Relaxed structures: Zr3Au

In Zr3Au, one Au atom in 8 was replaced by Ni, Pd or Ag. All runs used one cell of 32 atoms, in which the atoms and the lattice relaxed.

Ni substituting for Au in Zr3Au (Pm-3n), 1 in 8, relaxed in PBEsol (VASP):
{"group": "Im-3", "cell": {"a": 10.872}, "sites": [["Au", "6b", 0, 0, 0.5], ["Au", "8c", 0.25, 0.25, 0.25], ["Ni", "2a", 0, 0, 0], ["Zr", "24g", 0, 0.2466, 0.1243], ["Zr", "24g", 0, 0.2502, 0.3753]]}

Pd substituting for Au in Zr3Au (Pm-3n), 1 in 8, relaxed in PBEsol (VASP):
{"group": "Im-3", "cell": {"a": 10.89}, "sites": [["Au", "6b", 0, 0, 0.5], ["Au", "8c", 0.25, 0.25, 0.25], ["Pd", "2a", 0, 0, 0], ["Zr", "24g", 0, 0.2487, 0.125], ["Zr", "24g", 0, 0.25, 0.3753]]}

Ag substituting for Au in Zr3Au (Pm-3n), 1 in 8, relaxed in PBEsol (VASP):
{"group": "Im-3", "cell": {"a": 10.906}, "sites": [["Ag", "2a", 0, 0, 0], ["Au", "6b", 0, 0, 0.5], ["Au", "8c", 0.25, 0.25, 0.25], ["Zr", "24g", 0, 0.2502, 0.3748], ["Zr", "24g", 0, 0.2514, 0.1252]]}
